Relaxed structures: Nb2Sn3S6Se4

In Nb2Sn3S6Se4, one Sn atom in 6 (next to 4 S and 2 Se) was replaced by V, In or Ta. All runs used one cell of 30 atoms, in which the atoms and the lattice relaxed.

Nb2Sn3S6Se4 (P1), relaxed in r2SCAN+D3(BJ):
30
Lattice="-0.0185 3.6413 5.9331 0.0185 3.6411 -5.9329 -16.5536 -1.8206 0.0369" pbc="T T T"
Se -4.463 3.642 -4.465
S -14.37 1.821 -4.409
Se -5.471 1.821 -1.604
Se -5.471 5.462 -1.604
S -8.658 0 -1.493
S -8.658 3.641 -1.493
S -2.2 3.641 -1.466
Se -15.35 0 -1.42
Se -15.35 3.641 -1.419
Se -12.328 1.821 -1.321
Nb -6.742 -0.002 -0.217
Nb -6.742 3.64 -0.217
Sn -0.067 3.641 -0.051
Sn -3.234 1.821 0.03
Sn -3.234 5.462 0.03
Sn -9.945 1.821 0.065
Sn -9.945 5.462 0.065
Nb -13.182 0 0.384
Nb -13.182 3.641 0.384
S -7.515 1.821 1.282
S -7.515 5.462 1.282
S -14.389 1.821 1.524
S -1.074 1.821 1.457
Se -4.482 3.642 1.468
S -1.074 5.462 1.457
S -11.239 0 1.622
S -11.239 3.641 1.622
S -2.219 3.641 4.467
Se -12.347 1.821 4.612
Sn -0.086 3.641 5.882

Nb2Sn3S6Se4 (started in P1), relaxed in rVV10 (doubtful: it relaxed to a cell whose proportions differ from the given one's by over 8%):
{"group": "Cm", "cell": {"a": 33.965, "b": 3.701, "c": 5.882, "beta": 90.3}, "sites": [["Nb", "2a", 0.1022, 0.5, 0.0691], ["Nb", "2a", 0.2954, 0.5, 0.9579], ["S", "2a", 0.0662, 0, 0.2588], ["S", "2a", 0.1593, 0.5, 0.2863], ["S", "2a", 0.2397, 0.5, 0.7309], ["S", "2a", 0.2749, 0, 0.217], ["S", "2a", 0.4334, 0.5, 0.7406], ["S", "2a", 0.4677, 0, 0.2502], ["Se", "2a", 0.037, 0.5, 0.7501], ["Se", "2a", 0.1263, 0, 0.7711], ["Se", "2a", 0.3343, 0, 0.7208], ["Se", "2a", 0.3645, 0.5, 0.2501], ["Sn", "2a", 0.1992, 0, 0.0093], ["Sn", "2a", 0.4023, 0, 0.0024], ["Sn", "2a", 0.4973, 0.5, 0.9855]]}

V substituting for Sn (next to 4 S and 2 Se) in Nb2Sn3S6Se4 (P1), 1 in 6, spin-polarized, relaxed in r2SCAN+D3(BJ):
30
Lattice="-0.0185 3.6163 5.9684 0.0267 3.6217 -5.9704 -16.0992 -1.8276 0.0534" pbc="T T T"
V -15.906 1.794 -5.828
Se -4.398 3.633 -4.473
S -13.936 1.822 -4.353
Se -5.337 5.443 -1.662
Se -5.356 1.874 -1.545
S -2.132 3.646 -1.475
Se -14.981 -0.064 -1.438
S -8.496 0.023 -1.413
Se -11.989 1.867 -1.425
S -8.458 3.594 -1.424
Se -14.958 3.667 -1.445
Nb -6.433 -0.156 -0.28
Sn -9.767 1.827 0.001
Sn -3.053 1.783 0.019
Sn -0.056 3.626 0.024
Nb -6.602 3.477 0.067
Sn -9.704 5.435 0.083
Sn -3.022 5.486 0.073
Nb -12.98 -0.168 0.172
Nb -13.058 3.569 0.302
S -7.381 5.478 1.346
S -0.939 1.73 1.44
S -7.483 1.814 1.412
S -10.902 0.022 1.482
S -10.906 3.592 1.488
Se -4.341 3.632 1.484
S -0.913 5.508 1.467
S -13.942 1.779 1.567
Se -11.986 1.82 4.523
S -1.925 3.607 4.613

V substituting for Sn (next to 4 S and 2 Se) in Nb2Sn3S6Se4 (P1), 1 in 6, spin-polarized, relaxed in rVV10 (doubtful):
30
Lattice="-0.0262 3.7133 5.8962 0.0409 3.6559 -5.86 -16.7395 -1.8744 0.0701" pbc="T T T"
V -16.537 1.795 -5.528
Se -4.522 3.683 -4.39
S -14.6 1.779 -4.177
Se -5.508 5.555 -1.652
Se -5.547 1.873 -1.629
S -2.237 3.715 -1.561
S -8.707 3.657 -1.484
Se -15.61 -0.235 -1.371
Se -12.596 1.805 -1.312
Se -15.612 3.852 -1.337
Nb -6.762 -0.193 -0.277
Sn -0.069 3.682 -0.155
Nb -6.836 3.51 -0.068
Sn -10.073 1.825 0.028
Sn -3.212 1.824 -0.046
Sn -3.17 5.598 0.038
Sn -10.068 5.503 0.13
Nb -13.426 0.05 0.449
Nb -13.39 3.734 0.433
S -7.593 1.817 1.368
S -0.97 1.762 1.391
S -7.534 5.512 1.367
S -0.949 5.611 1.43
Se -4.464 3.697 1.47
S -14.578 1.823 1.593
S -11.495 -0.011 1.707
S -11.481 3.657 1.727
S -8.765 3.675 4.375
S -1.982 3.721 4.514
Se -12.573 1.831 4.58

In substituting for Sn (next to 4 S and 2 Se) in Nb2Sn3S6Se4 (P1), 1 in 6, relaxed in r2SCAN+D3(BJ):
30
Lattice="-0.0296 3.5992 5.9425 0.0259 3.6612 -5.9828 -16.4635 -1.8071 0.0764" pbc="T T T"
Se -4.526 3.659 -4.512
S -14.158 1.843 -4.29
Se -5.493 1.813 -1.653
Se -5.505 5.424 -1.651
S -8.694 0.033 -1.456
S -8.709 3.64 -1.471
S -2.216 3.622 -1.48
Se -15.214 3.634 -1.358
Se -15.195 0.026 -1.333
Se -12.205 1.872 -1.318
Nb -6.69 0.148 -0.261
Nb -6.744 3.783 -0.207
In -0.101 0.007 -0.009
Sn -3.207 1.795 0.049
Sn -0.09 3.639 -0.037
Sn -3.209 5.443 0.031
Sn -9.919 5.464 0.025
Sn -9.907 1.829 0.091
Nb -13.132 3.527 0.371
Nb -13.181 -0.12 0.453
S -7.55 1.815 1.288
S -7.568 5.455 1.276
Se -4.542 3.619 1.43
S -1.097 1.855 1.488
S -1.098 5.418 1.473
S -11.094 0.014 1.59
S -14.269 1.832 1.612
S -11.08 3.646 1.568
S -2.31 3.59 4.485
Se -12.295 1.842 4.641

In substituting for Sn (next to 4 S and 2 Se) in Nb2Sn3S6Se4 (P1), 1 in 6, relaxed in rVV10 (doubtful: it relaxed to a cell whose proportions differ from the given one's by over 8%):
30
Lattice="-0.039 3.6702 5.8977 0.0294 3.7337 -5.9379 -16.9021 -1.8296 0.0917" pbc="T T T"
Se -4.652 3.731 -4.452
S -14.54 1.881 -4.204
Se -5.642 1.837 -1.71
Se -5.675 5.498 -1.634
S -8.842 0.044 -1.519
S -8.88 3.723 -1.502
S -2.278 3.689 -1.527
Se -15.626 3.731 -1.368
Se -15.583 0.036 -1.333
Se -12.546 1.924 -1.338
Nb -6.841 0.18 -0.333
Sn -0.116 3.713 -0.065
Nb -6.997 3.884 -0.1
In -0.112 0.007 -0.009
Sn -10.22 5.588 -0.023
Sn -3.297 5.553 0.023
Sn -3.28 1.824 0.053
Sn -10.167 1.877 0.153
Nb -13.428 3.576 0.342
Nb -13.563 -0.119 0.559
S -7.653 1.848 1.31
S -7.763 5.582 1.324
S -1.124 1.894 1.515
Se -4.656 3.686 1.453
S -1.135 5.521 1.499
S -14.625 1.901 1.628
S -11.435 3.74 1.63
S -11.478 0.01 1.677
S -2.369 3.663 4.404
Se -12.712 1.916 4.597

Ta substituting for Sn (next to 4 S and 2 Se) in Nb2Sn3S6Se4 (P1), 1 in 6, relaxed in r2SCAN+D3(BJ):
30
Lattice="-0.0418 3.6186 5.9308 0.0331 3.6398 -5.9445 -16.4082 -1.7949 0.0965" pbc="T T T"
Ta -16.215 1.836 -5.616
Se -4.393 3.614 -4.451
S -14.249 1.845 -4.263
Se -5.44 1.778 -1.588
Se -5.427 5.462 -1.627
S -2.191 3.617 -1.493
S -8.573 3.653 -1.455
Se -15.317 -0.117 -1.386
S -8.6 0.023 -1.413
Se -12.229 1.832 -1.359
Se -15.324 3.763 -1.39
Nb -6.626 3.752 -0.229
Nb -6.705 0.112 -0.07
Sn -0.054 3.618 -0.081
Sn -3.21 1.766 -0.027
Sn -3.205 5.448 -0.027
Sn -9.869 1.827 0.104
Sn -9.902 5.446 0.089
Nb -13.122 0.041 0.299
Nb -13.138 3.619 0.309
S -7.487 5.43 1.321
S -1.005 1.739 1.443
S -7.468 1.838 1.362
S -1.006 5.502 1.44
S -14.291 1.823 1.54
Se -4.398 3.613 1.456
S -11.218 0.015 1.617
S -11.254 3.649 1.632
Se -12.27 1.813 4.588
S -2.031 3.601 4.58

Ta substituting for Sn (next to 4 S and 2 Se) in Nb2Sn3S6Se4 (P1), 1 in 6, relaxed in rVV10 (doubtful: it relaxed to a cell whose proportions differ from the given one's by over 8%):
30
Lattice="-0.0372 3.6887 5.907 0.0263 3.7062 -5.9181 -16.8234 -1.8243 0.0772" pbc="T T T"
Ta -16.666 1.877 -5.509
Se -4.52 3.676 -4.441
S -14.632 1.89 -4.203
Se -5.574 5.543 -1.712
Se -5.62 1.766 -1.626
S -2.268 3.684 -1.604
S -8.716 3.73 -1.532
Se -15.682 -0.188 -1.412
S -8.771 0.031 -1.444
Se -12.605 1.883 -1.36
Se -15.689 3.908 -1.405
Nb -6.769 3.871 -0.291
Sn -0.052 3.679 -0.212
Sn -3.31 1.793 -0.111
Sn -3.28 5.546 -0.084
Nb -6.917 0.147 0.006
Sn -10.126 1.867 0.061
Sn -10.166 5.547 0.101
Nb -13.429 0.063 0.336
Nb -13.483 3.678 0.398
S -7.587 5.521 1.336
S -1.024 1.782 1.445
S -7.629 1.883 1.401
Se -4.504 3.678 1.435
S -1.021 5.594 1.446
S -14.654 1.849 1.547
S -11.536 0.028 1.682
S -11.611 3.726 1.732
S -2.033 3.667 4.516
Se -12.614 1.85 4.582
